Relaxed structures: In2GaAl2P5

Films of In2GaAl2P5 with (11-20) faces were cut to different thicknesses. Each has the bulk's composition, and bare surfaces. Indices refer to the conventional cell of the ordered crystal (R3m). The in-plane lattice was held at the bulk's, and all atoms relaxed.

In2GaAl2P5 (R3m), relaxed in PBE:
{"group": "R3m", "cell": {"a": 4.019, "c": 49.361}, "sites": [["Al", "3a", 0, 0, 0.1984], ["Al", "3a", 0, 0, 0.8017], ["Ga", "3a", 0, 0, 0], ["In", "3a", 0, 0, 0.4006], ["In", "3a", 0, 0, 0.5988], ["P", "3a", 0, 0, 0.15], ["P", "3a", 0, 0, 0.3485], ["P", "3a", 0, 0, 0.5466], ["P", "3a", 0, 0, 0.7537], ["P", "3a", 0, 0, 0.9518]]}

The (11-20) surface of In2GaAl2P5 (R3m), 4.0 Å film, relaxed in PBE:
20
Lattice="16.6165 0 0 -0.9719 6.8922 0 0 0 15.0093" pbc="T T F"
P 1.709 3.899 6.156
P 11.433 5.264 6.16
P 15.577 1.23 6.38
P 8.677 2.558 6.421
P 4.87 6.787 6.392
In 13.284 0.503 7.21
Ga -0.329 3.335 7.175
Al 9.419 4.649 7.188
In 2.589 6.025 7.214
Al 6.596 1.932 7.28
Al 6.111 5.378 7.729
Al 9.905 1.203 7.821
In 3.075 2.579 7.796
In 12.798 3.949 7.799
Ga -0.815 6.782 7.835
P 5.355 3.341 8.617
P 15.091 4.677 8.63
P 8.192 6.004 8.588
P 11.919 1.818 8.849
P 2.195 0.453 8.853

The (11-20) surface of In2GaAl2P5 (R3m), 6.0 Å film, relaxed in PBE:
30
Lattice="16.6165 0 0 -0.9719 6.8922 0 0 0 17.0186" pbc="T T F"
P 1.85 3.733 6.168
P 11.573 5.065 6.165
P 15.738 1.075 6.357
P 8.782 2.437 6.408
P 5.081 6.614 6.39
In 13.279 0.524 6.73
In 2.621 6.073 6.75
Ga -0.341 3.312 6.893
Al 9.4 4.646 6.918
Al 6.579 1.932 6.967
Ga 16.45 0.186 8.509
P 2.225 0.449 8.509
Al 9.562 1.531 8.509
P 11.936 1.79 8.509
In 2.77 2.941 8.509
P 5.36 3.301 8.509
In 12.494 4.279 8.509
P 15.09 4.65 8.509
Al 5.828 5.712 8.509
P 8.231 5.999 8.509
Al 6.579 1.932 10.052
Ga -0.341 3.312 10.125
Al 9.4 4.646 10.1
In 13.279 0.524 10.288
In 2.621 6.073 10.269
P 8.782 2.437 10.61
P 5.081 6.614 10.629
P 15.738 1.075 10.661
P 1.85 3.733 10.851
P 11.573 5.065 10.853

The (11-20) surface of In2GaAl2P5 (R3m), 8.0 Å film, relaxed in PBE:
40
Lattice="16.6165 0 0 -0.9719 6.8922 0 0 0 19.0279" pbc="T T F"
P 1.851 3.736 6.092
P 11.532 5.085 6.091
P 15.746 1.068 6.386
P 8.804 2.427 6.445
P 5.07 6.618 6.412
In 13.308 0.471 6.84
In 2.637 6.018 6.857
Ga -0.281 3.282 6.976
Al 9.429 4.618 7.023
Al 6.636 1.889 7.103
In 2.864 2.864 8.309
In 12.583 4.206 8.283
Ga 16.512 0.109 8.441
Al 9.639 1.462 8.446
Al 5.856 5.647 8.433
P 15.135 4.598 8.536
P 2.264 0.409 8.568
P 11.996 1.751 8.576
P 5.417 3.257 8.575
P 8.242 5.959 8.567
P 15.62 1.152 10.492
P 8.727 2.513 10.461
P 1.778 3.856 10.46
P 11.51 5.198 10.452
P 4.931 6.703 10.453
Al 6.342 2.201 10.595
Ga 16.026 3.555 10.587
Al 9.153 4.909 10.582
In 13.069 0.76 10.745
In 2.378 6.31 10.719
Al 6.15 5.335 11.925
Al 9.915 1.172 12.004
Ga -0.767 6.728 12.051
In 3.123 2.572 12.171
In 12.822 3.917 12.188
P 5.556 3.172 12.616
P 15.26 4.514 12.642
P 8.318 5.873 12.583
P 2.337 0.29 12.936
P 12.018 1.639 12.937
